Relaxed structures from a DFT study of Sb on Si's site in Si2CN4 (Aea2)

They can include metastable forms and reference structures, such as a clean host or a free molecule. Learned potentials proposed many of the starting structures, and made any amorphous part.

A periodic cell (C24N96SbSi47, charge -1), relaxed in r2SCAN:
168
Lattice="0 -13.9259 0 0 0 -14.5487 10.9346 -6.963 -7.2743" pbc="T T T"
N 10.81 -8.265 -21.494
N 10.2 -16.787 -21.038
Si 7.676 -18.051 -19.396
Si 10.361 -16.642 -19.377
Si 8.74 -9.763 -19.411
C 8.212 -6.948 -19.172
N 8.355 -8.145 -19.128
N 8.064 -5.753 -19.146
C 10.923 -13.895 -18.962
N 10.702 -15.071 -18.82
N 7.519 -10.732 -18.654
N 10.25 -10.127 -18.654
N 8.855 -17.078 -18.613
Si 7.68 -11.107 -16.984
Si 4.919 -9.826 -16.97
Si 10.4 -9.757 -16.981
Si 5.993 -4.181 -16.971
Si 8.697 -16.739 -16.947
C 10.917 -20.859 -16.739
C 8.181 -13.93 -16.712
N 8.091 -12.728 -16.74
N 5.276 -8.195 -16.702
N 10.766 -8.13 -16.713
C 5.452 -7.003 -16.741
N 5.629 -5.811 -16.722
N 8.268 -15.131 -16.62
N 7.498 -17.742 -16.208
N 10.222 -17.082 -16.214
N 6.161 -10.774 -16.231
N 3.408 -10.218 -16.233
N 8.889 -10.131 -16.225
N 4.767 -3.229 -16.218
Si 5.996 -11.127 -14.553
Si 3.215 -9.876 -14.553
Si 7.657 -18.077 -14.532
Si 4.917 -16.767 -14.549
Si 10.387 -16.737 -14.545
N 1.643 -13.584 -14.548
Sb 0.317 -11.737 -14.465
Si 8.731 -9.786 -14.547
Si 2.212 -4.219 -14.538
C 0.83 -0.539 -14.413
N 5.287 -15.14 -14.299
N 10.763 -15.112 -14.267
C 5.463 -13.949 -14.324
C 10.931 -13.919 -14.314
N 5.661 -12.76 -14.288
N 2.862 -8.231 -14.313
N 8.362 -8.161 -14.27
C 2.751 -7.033 -14.325
C 8.199 -6.967 -14.29
N 2.657 -5.827 -14.28
N 8.037 -5.774 -14.247
N 6.142 -17.721 -13.787
N 8.875 -17.102 -13.792
N 2.065 -10.839 -13.752
N 7.512 -10.754 -13.803
N 4.771 -10.166 -13.813
N 10.245 -10.145 -13.797
N 0.681 -3.914 -13.802
N 3.402 -3.196 -13.798
Si 8.734 -16.754 -12.11
Si 2.186 -11.099 -12.086
Si 7.665 -11.112 -12.127
Si 4.926 -9.787 -12.144
Si 10.41 -9.802 -12.116
Si 0.54 -4.146 -12.107
Si 5.995 -4.147 -12.111
Si 3.268 -2.788 -12.129
N 2.937 -15.081 -11.869
C 8.204 -13.931 -11.877
N 8.042 -12.736 -11.858
N 5.327 -8.163 -11.892
C 5.473 -6.967 -11.895
N 8.368 -15.125 -11.837
C 2.735 -13.893 -11.806
N 10.809 -8.184 -11.845
N 5.623 -5.771 -11.837
N 2.537 -12.711 -11.652
N 0.212 -5.75 -11.738
N 7.513 -17.717 -11.364
N 10.245 -17.136 -11.385
N 6.147 -10.753 -11.383
N 0.646 -10.713 -11.385
N 8.888 -10.151 -11.378
N 3.415 -10.109 -11.372
N 2.048 -3.741 -11.369
N 4.779 -3.173 -11.373
Si 7.687 -18.083 -9.687
Si 10.463 -16.863 -9.687
Si 4.941 -16.742 -9.698
Si 0.503 -11.073 -9.711
Si 5.997 -11.103 -9.705
Si 3.266 -9.76 -9.701
Si 8.753 -9.808 -9.695
Si 2.202 -4.119 -9.701
C 5.467 -13.921 -9.462
C 8.227 -6.985 -9.462
C 2.745 -6.939 -9.456
N 10.921 -15.247 -9.417
N 5.274 -15.109 -9.446
N 0.131 -12.701 -9.425
N 5.658 -12.732 -9.418
N 8.43 -8.172 -9.43
N 2.933 -8.129 -9.408
N 8.022 -5.796 -9.443
N 2.563 -5.748 -9.441
N 2.027 -10.713 -8.965
N 7.504 -10.737 -8.952
N 4.777 -10.141 -8.957
N 0.688 -3.756 -8.952
N 6.171 -17.694 -8.945
N 8.937 -17.166 -8.929
N 10.244 -10.247 -8.95
N 3.428 -3.174 -8.944
Si 8.717 -16.664 -7.275
N 8.047 -15.1 -7.282
Si 2.194 -11.091 -7.297
Si 7.666 -11.098 -7.275
Si 10.421 -9.857 -7.271
Si 4.94 -9.774 -7.285
Si 0.531 -4.134 -7.282
Si 6.013 -4.129 -7.268
Si 3.269 -2.811 -7.272
C 8.062 -13.904 -7.151
C 2.737 -13.914 -7.059
N 2.892 -15.109 -7.012
N 2.583 -12.718 -7.05
N 8.055 -12.708 -6.979
N 5.325 -8.151 -7.024
C 5.481 -6.955 -7.05
N 0.166 -5.763 -7.026
N 5.637 -5.76 -7.019
N 3.42 -10.127 -6.553
N 7.52 -17.688 -6.519
N 0.678 -10.746 -6.548
N 6.149 -10.743 -6.527
N 8.887 -10.145 -6.529
N 2.043 -3.774 -6.53
N 4.778 -3.179 -6.522
Si 0.533 -11.116 -4.874
Si 6.011 -11.115 -4.853
Si 3.276 -9.789 -4.875
Si 2.199 -4.161 -4.861
Si 4.932 -16.76 -4.842
N 5.294 -15.13 -4.585
C 5.485 -13.939 -4.616
N 0.183 -12.757 -4.648
N 5.683 -12.752 -4.591
N 2.937 -8.162 -4.6
C 2.758 -6.973 -4.639
N 2.585 -5.781 -4.62
C 0.027 -0.025 -4.635
N 2.048 -10.734 -4.156
N 6.147 -17.73 -4.095
N 4.776 -10.171 -4.105
N 0.683 -3.832 -4.103
N 3.421 -3.217 -4.103
N 2.848 -12.79 -2.541
Si 2.251 -11.208 -2.509
C 2.857 -13.983 -2.373
Si 0.533 -4.237 -2.43
Si 3.252 -2.874 -2.424
N 2.889 -15.177 -2.206
C 0.085 -7.083 -2.197
N 0.193 -5.878 -2.202
N 0.708 -10.992 -1.807
N 2.044 -3.856 -1.672

A periodic cell (C12N48SbSi23, charge -1), relaxed in r2SCAN:
84
Lattice="10.9346 0 0 5.4673 -6.963 -7.2743 5.4673 6.963 -7.2743" pbc="T T T"
C 16.335 0.046 -14.242
C 19.134 0.018 -11.866
N 13.816 -1.2 -11.778
N 19.245 -1.182 -11.823
C 13.603 -0.014 -11.753
N 19.021 1.218 -11.848
N 13.382 1.169 -11.657
Si 7.695 -4.121 -9.669
Si 16.922 2.772 -9.655
Si 11.407 2.858 -9.654
Si 13.097 -4.191 -9.639
Si 15.862 -2.88 -9.636
Si 10.392 -2.775 -9.647
Si 14.177 4.104 -9.637
Si 8.679 4.185 -9.627
N 10.798 -1.152 -9.409
N 16.118 -1.226 -9.37
C 16.391 -0.055 -9.42
C 10.881 0.049 -9.423
N 16.663 1.121 -9.416
N 10.956 1.252 -9.374
N 17.116 -3.806 -8.959
N 11.6 -3.75 -8.892
N 14.359 -3.292 -8.88
N 8.875 -3.109 -8.9
N 7.484 3.182 -8.885
N 12.933 3.154 -8.905
N 15.667 3.667 -8.898
N 10.212 3.851 -8.892
Sb 5.787 -4.739 -7.155
Si 11.43 -4.102 -7.215
Si 8.69 -2.833 -7.204
Si 14.148 -2.787 -7.237
N 13.597 -1.188 -7.169
Si 7.655 2.796 -7.214
Si 13.102 2.832 -7.224
Si 15.88 4.083 -7.231
Si 10.366 4.182 -7.211
C 13.538 0.01 -7.073
C 8.169 -0.023 -6.973
N 8.112 1.183 -6.99
N 5.434 5.67 -7.044
N 11.017 -5.721 -6.939
N 8.227 -1.226 -6.896
N 13.462 1.207 -6.935
N 10.712 5.813 -6.93
N 12.95 -3.774 -6.472
N 10.246 -3.099 -6.474
N 15.634 -3.011 -6.454
N 6.127 3.069 -6.463
N 11.598 3.225 -6.477
N 8.854 3.793 -6.465
N 14.344 3.773 -6.485
N 7.597 -3.899 -6.449
Si 7.651 -4.156 -4.775
Si 13.122 -4.126 -4.8
Si 4.881 -2.762 -4.791
Si 10.382 -2.806 -4.783
Si 5.973 2.818 -4.777
Si 11.459 2.824 -4.805
Si 8.71 4.138 -4.784
Si 14.192 4.163 -4.822
C 10.931 -0.001 -4.563
N 11.112 1.185 -4.643
N 10.752 -1.192 -4.467
C 5.398 0.033 -4.457
N 5.236 -1.158 -4.402
N 5.55 1.227 -4.434
N 6.112 -3.751 -4.061
N 11.596 -3.809 -4.054
N 12.985 3.187 -4.076
N 4.773 3.834 -4.055
N 10.227 3.77 -4.052
N 8.873 -3.194 -4.037
N 3.374 -3.148 -4.021
N 7.497 3.16 -4.039
N 2.819 -1.157 -2.092
N 8.3 -1.247 -2.087
C 8.097 -0.059 -2.136
C 2.778 0.048 -2.149
N 7.832 1.116 -2.128
N 2.78 1.256 -2.144
N 10.886 0.389 -1.551
C 10.877 -0.484 -0.731

A periodic cell (C12N48SbSi23, charge -1), relaxed in r2SCAN:
84
Lattice="10.9346 0 0 5.4673 -6.963 -7.2743 5.4673 6.963 -7.2743" pbc="T T T"
C 16.354 0.021 -14.353
C 10.939 -0.338 -13.393
N 11.002 0.67 -12.731
N 13.736 -1.166 -11.966
N 19.339 -1.196 -11.913
C 19.093 -0.015 -11.918
N 18.807 1.155 -11.868
C 13.711 0.032 -11.823
N 13.707 1.226 -11.622
Si 7.67 -4.083 -9.785
Si 15.879 -2.729 -9.757
Si 13.169 -4.124 -9.728
Si 10.427 -2.807 -9.741
Si 11.487 2.833 -9.714
Si 16.946 2.893 -9.727
Si 8.752 4.168 -9.732
Si 14.213 4.173 -9.712
N 10.765 -1.167 -9.514
N 16.04 -1.059 -9.542
C 10.927 0.028 -9.507
C 16.331 0.105 -9.506
N 11.079 1.221 -9.412
N 16.6 1.276 -9.407
N 17.154 -3.596 -9.101
N 11.655 -3.754 -8.982
N 8.929 -3.209 -8.99
N 14.389 -3.175 -8.976
N 7.528 3.225 -8.969
N 13.013 3.167 -8.973
N 10.268 3.823 -8.98
N 15.74 3.859 -8.971
Sb 5.837 -4.796 -7.373
Si 11.457 -4.119 -7.31
Si 8.685 -2.908 -7.302
Si 14.217 -2.835 -7.291
Si 7.69 2.76 -7.318
Si 13.147 2.811 -7.3
Si 15.923 4.134 -7.276
Si 10.401 4.156 -7.302
N 11.038 -5.746 -7.1
C 8.172 -0.08 -7.115
C 13.652 -0.017 -7.055
N 8.133 1.13 -7.136
N 8.213 -1.286 -7.042
N 13.831 -1.208 -7.026
N 13.462 1.174 -7.019
N 5.44 5.697 -6.952
N 10.726 5.791 -7.003
N 12.974 -3.799 -6.555
N 10.247 -3.139 -6.563
N 6.162 3.045 -6.562
N 11.631 3.203 -6.562
N 8.885 3.76 -6.567
N 14.387 3.753 -6.571
N 7.596 -3.991 -6.527
N 15.688 -3.234 -6.524
Si 13.128 -4.154 -4.872
Si 4.953 -2.87 -4.883
Si 10.404 -2.762 -4.889
Si 6.032 2.77 -4.867
Si 11.464 2.88 -4.878
Si 14.244 4.142 -4.911
Si 8.723 4.181 -4.906
Si 7.719 -4.182 -4.832
N 5.24 -1.21 -4.655
N 10.79 -1.128 -4.669
C 10.914 0.071 -4.653
C 5.479 -0.033 -4.609
N 11.031 1.27 -4.579
N 5.71 1.151 -4.498
N 13.025 3.171 -4.198
N 10.254 3.893 -4.172
N 6.211 -3.745 -4.094
N 11.629 -3.715 -4.128
N 3.443 -3.236 -4.108
N 8.898 -3.111 -4.125
N 7.546 3.178 -4.134
N 4.812 3.764 -4.142
N 2.939 -1.146 -2.267
C 2.695 0.035 -2.252
N 8.288 -1.185 -2.155
C 8.193 0.016 -2.191
N 2.442 1.216 -2.182
N 8.084 1.217 -2.162

A periodic cell (C24N96SbSi47, charge -1), relaxed in r2SCAN:
168
Lattice="0 -13.9259 0 0 0 -14.5487 10.9346 -6.963 -7.2743" pbc="T T T"
N 10.856 -8.219 -21.496
N 10.2 -17.178 -21.049
C 10.915 -7.329 -20.629
Si 7.638 -18.1 -19.408
Si 10.403 -16.819 -19.405
Si 8.733 -9.805 -19.417
C 8.124 -7 -19.173
N 10.709 -15.169 -19.139
C 10.909 -13.982 -19.139
N 8.342 -8.186 -19.146
N 7.859 -5.825 -19.14
N 7.515 -10.772 -18.662
N 10.245 -10.176 -18.669
N 8.885 -17.187 -18.64
Si 8.725 -16.766 -16.989
Si 7.669 -11.113 -16.985
Si 4.936 -9.77 -16.974
Si 10.404 -9.777 -17.003
Si 5.976 -4.126 -16.98
N 8.34 -15.132 -16.757
C 8.188 -13.937 -16.763
N 10.767 -8.149 -16.762
N 8.033 -12.741 -16.711
N 5.291 -8.14 -16.693
C 5.44 -6.944 -16.734
N 5.582 -5.747 -16.712
N 7.494 -17.71 -16.231
N 10.241 -17.101 -16.238
N 6.16 -10.738 -16.235
N 3.439 -10.174 -16.238
N 8.89 -10.141 -16.244
N 4.768 -3.146 -16.232
Si 7.649 -18.054 -14.557
Si 10.389 -16.726 -14.571
Sb 0.349 -11.792 -14.619
Si 5.993 -11.094 -14.559
Si 8.725 -9.765 -14.573
Si 2.199 -4.222 -14.568
Si 4.903 -16.74 -14.55
Si 3.199 -9.888 -14.547
N 2.619 -5.854 -14.372
N 5.237 -15.108 -14.258
N 10.743 -15.094 -14.31
C 5.432 -13.918 -14.312
C 10.91 -13.9 -14.325
N 5.63 -12.729 -14.308
N 2.733 -8.269 -14.274
N 8.346 -8.139 -14.323
C 2.675 -7.064 -14.349
C 8.183 -6.945 -14.331
N 8.018 -5.752 -14.278
N 6.139 -17.689 -13.805
N 8.871 -17.085 -13.825
N 2.113 -10.98 -13.781
N 7.511 -10.728 -13.813
N 4.771 -10.129 -13.823
N 10.237 -10.108 -13.812
N 0.674 -3.917 -13.819
N 3.399 -3.227 -13.808
N 0.061 -13.307 -12.668
Si 8.715 -16.709 -12.153
Si 2.236 -11.181 -12.088
Si 7.672 -11.07 -12.133
Si 4.921 -9.762 -12.149
Si 10.393 -9.731 -12.137
Si 0.523 -4.212 -12.131
Si 5.989 -4.12 -12.128
Si 3.232 -2.826 -12.143
C 10.912 -20.83 -11.906
N 2.844 -15.129 -11.897
N 8.291 -15.091 -11.914
C 8.175 -13.891 -11.916
N 8.054 -12.693 -11.863
N 5.308 -8.134 -11.896
N 10.757 -8.101 -11.891
C 5.464 -6.939 -11.906
N 5.623 -5.745 -11.857
C 2.785 -13.929 -11.783
N 0.167 -5.827 -11.794
N 2.763 -12.733 -11.603
N 7.507 -17.681 -11.386
N 10.236 -17.027 -11.418
N 0.725 -10.746 -11.354
N 6.152 -10.721 -11.395
N 3.417 -10.107 -11.388
N 8.887 -10.102 -11.38
N 2.037 -3.812 -11.382
N 4.758 -3.161 -11.39
Si 7.659 -18.039 -9.708
Si 4.911 -16.712 -9.72
Si 10.396 -16.686 -9.726
Si 0.54 -11.111 -9.696
Si 6.011 -11.08 -9.72
Si 3.266 -9.767 -9.714
Si 8.74 -9.748 -9.694
Si 2.192 -4.139 -9.701
N 5.227 -15.075 -9.478
N 10.608 -15.03 -9.479
C 0 -13.917 -9.474
C 5.45 -13.891 -9.485
C 10.844 -13.853 -9.491
N 8.32 -8.132 -9.452
C 8.16 -6.939 -9.471
N 0.167 -12.728 -9.363
N 5.675 -12.709 -9.431
N 2.903 -8.141 -9.422
C 2.737 -6.948 -9.448
N 2.575 -5.754 -9.405
N 7.982 -5.747 -9.437
N 6.144 -17.652 -8.965
N 8.897 -17.118 -8.952
N 2.054 -10.732 -8.951
N 7.524 -10.731 -8.963
N 4.789 -10.122 -8.97
N 0.68 -3.773 -8.954
N 3.406 -3.157 -8.961
N 10.253 -10.089 -8.945
Si 8.732 -16.771 -7.266
Si 2.206 -11.071 -7.277
Si 7.67 -11.122 -7.292
Si 4.954 -9.76 -7.298
Si 0.518 -4.121 -7.279
Si 5.97 -4.116 -7.297
Si 3.247 -2.789 -7.287
Si 10.431 -9.794 -7.248
C 8.173 -13.951 -7.059
C 5.449 -6.937 -7.079
N 5.549 -5.737 -7.078
N 2.867 -15.09 -7.027
N 8.339 -15.144 -7.017
C 2.727 -13.892 -7.041
N 7.997 -12.759 -7.043
N 2.588 -12.696 -6.991
N 5.34 -8.137 -7.025
N 0.139 -5.743 -7.005
N 3.437 -10.098 -6.555
N 7.481 -17.729 -6.536
N 0.684 -10.709 -6.545
N 6.156 -10.74 -6.54
N 8.894 -10.189 -6.531
N 2.034 -3.758 -6.533
N 4.762 -3.143 -6.537
Si 4.921 -16.721 -4.859
Si 5.994 -11.088 -4.861
Si 0.526 -11.049 -4.865
Si 3.288 -9.741 -4.883
Si 2.186 -4.108 -4.855
N 5.286 -15.093 -4.6
C 5.436 -13.899 -4.625
N 0.125 -12.672 -4.594
N 5.581 -12.703 -4.588
N 2.902 -8.12 -4.604
C 2.726 -6.928 -4.624
N 2.545 -5.737 -4.586
N 2.081 -10.734 -4.179
N 6.134 -17.681 -4.104
N 4.796 -10.095 -4.115
N 0.679 -3.725 -4.108
N 3.41 -3.152 -4.107
Si 2.193 -11.052 -2.493
Si 0.521 -4.094 -2.431
Si 3.248 -2.79 -2.428
N 2.885 -15.085 -2.187
C 2.681 -13.897 -2.215
N 2.472 -12.709 -2.183
N 0.123 -5.704 -2.173
N 0.727 -10.614 -1.808
N 2.047 -3.779 -1.684

A periodic cell (C24N96SbSi47, charge -2, atomic moments summing to 0.5 μB), relaxed in r2SCAN:
168
Lattice="0 -13.9259 0 0 0 -14.5487 10.9346 -6.963 -7.2743" pbc="T T T"
N 10.795 -8.204 -21.591
N 10.204 -16.79 -21.033
C 10.921 -7.51 -20.542
Si 7.673 -18.088 -19.394
Si 10.381 -16.693 -19.398
Si 8.719 -9.794 -19.415
C 8.124 -6.998 -19.162
N 8.242 -8.2 -19.139
N 7.936 -5.81 -19.118
C 10.917 -13.92 -18.961
N 10.694 -15.095 -18.818
N 7.52 -10.788 -18.656
N 10.237 -10.132 -18.656
N 8.876 -17.148 -18.609
Si 8.715 -16.773 -16.959
Si 7.676 -11.134 -16.983
Si 4.926 -9.814 -16.967
Si 10.388 -9.747 -16.987
Si 5.992 -4.171 -16.969
C 10.924 -20.859 -16.723
C 8.18 -13.96 -16.716
N 8.068 -12.759 -16.725
N 5.292 -8.186 -16.689
N 10.698 -8.12 -16.692
C 5.451 -6.992 -16.73
N 5.605 -5.796 -16.709
N 8.283 -15.16 -16.639
N 7.5 -17.749 -16.206
N 10.234 -17.105 -16.215
N 6.161 -10.777 -16.233
N 3.419 -10.209 -16.237
N 8.884 -10.157 -16.227
N 4.771 -3.208 -16.218
Sb 0.485 -12.064 -14.651
Si 10.392 -16.74 -14.553
Si 5.992 -11.119 -14.553
Si 8.726 -9.79 -14.555
Si 7.658 -18.077 -14.532
Si 4.914 -16.768 -14.545
Si 3.199 -9.9 -14.547
Si 2.197 -4.222 -14.533
N 5.284 -15.138 -14.284
N 10.751 -15.103 -14.291
C 5.457 -13.945 -14.317
C 10.925 -13.912 -14.331
N 5.642 -12.754 -14.294
N 2.827 -8.25 -14.303
N 8.342 -8.166 -14.281
C 2.713 -7.051 -14.32
C 8.188 -6.971 -14.294
N 2.616 -5.843 -14.281
N 8.03 -5.777 -14.242
N 6.144 -17.716 -13.786
N 8.877 -17.099 -13.798
N 2.099 -10.921 -13.765
N 7.512 -10.759 -13.807
N 4.778 -10.147 -13.822
N 10.238 -10.139 -13.795
N 0.674 -3.89 -13.797
N 3.404 -3.212 -13.795
N 0.105 -13.677 -12.386
Si 8.737 -16.741 -12.117
Si 2.205 -11.122 -12.093
Si 7.667 -11.099 -12.127
Si 4.924 -9.776 -12.15
Si 10.404 -9.78 -12.116
Si 0.525 -4.161 -12.11
Si 5.995 -4.136 -12.108
Si 3.26 -2.782 -12.13
N 2.97 -15.07 -11.891
N 8.346 -15.113 -11.867
C 8.196 -13.918 -11.888
N 8.045 -12.722 -11.853
N 5.349 -8.155 -11.9
N 10.804 -8.159 -11.865
C 5.484 -6.958 -11.9
C 2.821 -13.874 -11.792
N 5.625 -5.762 -11.84
N 0.207 -5.769 -11.741
N 2.748 -12.68 -11.623
N 7.511 -17.7 -11.367
N 10.25 -17.093 -11.393
N 0.688 -10.714 -11.366
N 6.147 -10.744 -11.389
N 3.414 -10.072 -11.384
N 8.885 -10.134 -11.375
N 2.035 -3.73 -11.369
N 4.772 -3.174 -11.369
Si 7.683 -18.064 -9.686
Si 10.451 -16.833 -9.678
Si 4.935 -16.731 -9.698
Si 0.531 -11.09 -9.71
Si 6.001 -11.094 -9.712
Si 8.746 -9.79 -9.688
Si 3.272 -9.742 -9.711
Si 2.195 -4.105 -9.703
C 5.456 -13.908 -9.469
C 8.185 -6.976 -9.471
C 2.748 -6.923 -9.45
N 7.989 -5.787 -9.459
N 10.857 -15.195 -9.432
N 5.255 -15.096 -9.449
N 0.21 -12.715 -9.351
N 5.648 -12.72 -9.427
N 8.362 -8.167 -9.44
N 2.942 -8.111 -9.398
N 2.563 -5.732 -9.434
N 2.047 -10.696 -8.959
N 7.51 -10.747 -8.956
N 4.79 -10.122 -8.967
N 0.685 -3.739 -8.951
N 6.161 -17.683 -8.945
N 8.923 -17.151 -8.943
N 10.247 -10.186 -8.945
N 3.421 -3.159 -8.942
Si 8.749 -16.702 -7.261
N 8.02 -15.142 -7.288
Si 2.207 -11.073 -7.293
Si 7.67 -11.131 -7.279
Si 4.957 -9.767 -7.294
Si 10.419 -9.802 -7.262
Si 0.527 -4.122 -7.284
Si 6.012 -4.121 -7.267
Si 3.266 -2.797 -7.268
C 8.032 -13.947 -7.16
C 2.747 -13.896 -7.051
C 5.478 -6.947 -7.062
N 2.894 -15.093 -7.01
N 2.603 -12.699 -7.03
N 8.018 -12.747 -6.991
N 5.345 -8.146 -7.024
N 0.164 -5.755 -7.038
N 5.604 -5.75 -7.043
N 3.436 -10.104 -6.559
N 7.519 -17.718 -6.515
N 6.151 -10.752 -6.534
N 0.69 -10.727 -6.543
N 8.886 -10.189 -6.526
N 2.036 -3.759 -6.523
N 4.774 -3.17 -6.516
Si 0.538 -11.088 -4.865
Si 6.002 -11.113 -4.857
Si 3.291 -9.767 -4.884
Si 4.931 -16.751 -4.835
Si 2.194 -4.135 -4.849
N 5.292 -15.121 -4.586
C 0.016 -13.923 -4.641
C 5.455 -13.926 -4.612
N 0.164 -12.729 -4.645
N 5.616 -12.734 -4.581
N 2.93 -8.141 -4.606
C 2.755 -6.951 -4.638
N 2.583 -5.758 -4.612
N 2.082 -10.744 -4.186
N 6.146 -17.715 -4.09
N 4.793 -10.134 -4.109
N 0.678 -3.804 -4.096
N 3.41 -3.179 -4.09
N 2.796 -12.782 -2.471
Si 2.244 -11.171 -2.522
Si 0.519 -4.199 -2.417
Si 3.244 -2.857 -2.403
C 2.821 -13.975 -2.312
C 0.032 -7.034 -2.197
N 0.142 -5.828 -2.193
N 2.867 -15.167 -2.114
N 0.719 -10.924 -1.863
N 2.043 -3.857 -1.669

A periodic cell (C12N48SbSi23, charge -2, atomic moments summing to 0.5 μB), relaxed in r2SCAN:
84
Lattice="10.9346 0 0 5.4673 -6.963 -7.2743 5.4673 6.963 -7.2743" pbc="T T T"
C 16.359 0.034 -14.356
C 10.943 -0.359 -13.39
N 11.09 0.606 -12.691
N 13.742 -1.164 -11.977
N 19.292 -1.195 -11.936
C 19.1 -0.002 -11.943
N 18.863 1.18 -11.892
C 13.722 0.036 -11.845
N 13.732 1.232 -11.646
Si 7.671 -4.148 -9.794
Si 10.41 -2.801 -9.756
Si 15.875 -2.728 -9.768
Si 13.158 -4.114 -9.746
Si 11.468 2.848 -9.731
Si 16.963 2.901 -9.743
Si 14.207 4.17 -9.73
Si 8.735 4.277 -9.736
N 16.02 -1.054 -9.551
N 10.742 -1.158 -9.521
C 10.91 0.037 -9.514
C 16.325 0.108 -9.53
N 11.067 1.23 -9.414
N 16.605 1.278 -9.449
N 17.155 -3.587 -9.126
N 11.649 -3.738 -8.998
N 8.919 -3.207 -9.012
N 14.384 -3.178 -8.996
N 7.545 3.216 -8.999
N 13.003 3.171 -8.99
N 10.265 3.845 -8.997
N 15.734 3.85 -8.993
Sb 5.896 -4.857 -7.467
Si 11.462 -4.106 -7.324
Si 8.687 -2.906 -7.326
Si 14.242 -2.845 -7.302
Si 7.687 2.785 -7.344
Si 13.134 2.807 -7.316
Si 10.393 4.179 -7.326
Si 15.903 4.152 -7.3
N 11.053 -5.734 -7.112
N 8.239 -1.27 -7.084
N 13.828 -1.211 -7.079
C 8.168 -0.065 -7.135
C 13.638 -0.023 -7.087
N 8.097 1.144 -7.132
N 13.432 1.166 -7.043
N 5.323 5.736 -6.992
N 10.738 5.804 -6.985
N 12.979 -3.791 -6.569
N 10.253 -3.125 -6.58
N 6.162 3.09 -6.585
N 11.622 3.216 -6.585
N 14.375 3.742 -6.587
N 8.89 3.762 -6.578
N 7.595 -3.964 -6.535
N 15.704 -3.228 -6.544
Si 7.713 -4.178 -4.851
Si 13.15 -4.123 -4.881
Si 4.958 -2.861 -4.91
Si 10.404 -2.76 -4.903
Si 6.016 2.792 -4.896
Si 11.46 2.883 -4.901
Si 14.223 4.14 -4.928
Si 8.721 4.183 -4.922
N 5.327 -1.209 -4.667
N 10.766 -1.121 -4.677
C 10.891 0.078 -4.673
C 5.489 -0.02 -4.637
N 5.675 1.175 -4.556
N 10.986 1.279 -4.625
N 7.533 3.187 -4.152
N 13.017 3.155 -4.215
N 4.805 3.793 -4.164
N 10.253 3.899 -4.187
N 6.204 -3.755 -4.111
N 11.632 -3.714 -4.148
N 3.442 -3.181 -4.124
N 8.9 -3.111 -4.139
C 2.75 0.086 -2.508
N 8.289 -1.182 -2.179
C 8.171 0.017 -2.217
N 8.036 1.214 -2.196
N 2.888 -1.11 -2.098
N 2.318 1.202 -2.041

A periodic cell (C12N48SbSi23, charge +1), relaxed in HSE06:
84
Lattice="10.9346 0 0 5.4673 -6.963 -7.2743 5.4673 6.963 -7.2743" pbc="T T T"
C 16.362 0.028 -14.352
C 10.831 -0.155 -14.19
N 13.785 -1.173 -11.937
N 19.266 -1.185 -11.905
C 19.107 0.004 -11.91
N 18.94 1.188 -11.866
C 13.668 0.015 -11.841
N 13.54 1.202 -11.697
Si 7.721 -4.204 -9.771
Si 15.854 -2.793 -9.759
Si 13.146 -4.132 -9.707
Si 10.403 -2.792 -9.714
Si 11.467 2.831 -9.721
Si 16.941 2.779 -9.743
Si 8.705 4.104 -9.691
Si 14.228 4.179 -9.699
C 10.913 0.02 -9.465
C 16.437 -0.039 -9.484
N 16.564 1.144 -9.547
N 11.14 1.196 -9.463
N 10.68 -1.156 -9.413
N 16.313 -1.23 -9.364
N 17.069 -3.875 -9.13
N 11.638 -3.741 -8.964
N 8.893 -3.226 -8.97
N 7.506 3.114 -8.954
N 12.971 3.243 -8.979
N 15.719 3.709 -8.969
N 10.236 3.779 -8.971
N 14.384 -3.182 -8.943
Sb 5.901 -4.285 -7.256
Si 11.469 -4.131 -7.293
Si 8.761 -2.842 -7.298
Si 14.119 -2.727 -7.297
Si 7.692 2.748 -7.283
Si 13.143 2.879 -7.307
Si 15.912 4.025 -7.307
Si 10.392 4.167 -7.304
N 13.639 -1.136 -7.109
C 8.168 -0.07 -7.056
C 13.595 0.064 -7.103
N 5.499 5.656 -7.136
N 10.711 5.808 -7.071
N 11.067 -5.748 -7.037
N 8.209 -1.273 -7.023
N 8.111 1.125 -7.036
N 13.538 1.256 -7.05
N 5.185 -5.945 -6.592
N 11.638 3.239 -6.552
N 8.884 3.762 -6.554
N 14.387 3.815 -6.552
N 7.645 -3.917 -6.488
N 12.986 -3.778 -6.545
N 10.273 -3.134 -6.545
N 15.639 -2.971 -6.478
N 6.17 3.074 -6.525
Si 13.133 -4.146 -4.87
Si 10.428 -2.772 -4.866
Si 11.467 2.848 -4.889
Si 8.724 4.162 -4.892
Si 14.214 4.165 -4.877
Si 7.723 -4.149 -4.773
Si 4.911 -2.746 -4.774
Si 6.011 2.821 -4.83
N 10.82 -1.152 -4.606
C 10.932 0.041 -4.649
N 11.041 1.235 -4.638
C 5.446 0.037 -4.487
N 5.608 1.221 -4.48
N 5.275 -1.148 -4.425
N 13.011 3.151 -4.152
N 10.254 3.845 -4.154
N 6.157 -3.767 -4.137
N 11.626 -3.765 -4.124
N 3.406 -3.193 -4.089
N 8.911 -3.115 -4.105
N 7.531 3.195 -4.107
N 4.797 3.828 -4.123
N 2.827 -1.232 -2.171
C 2.687 -0.048 -2.167
C 8.26 0.027 -2.17
N 8.047 1.207 -2.163
N 8.493 -1.147 -2.115
N 2.52 1.144 -2.093
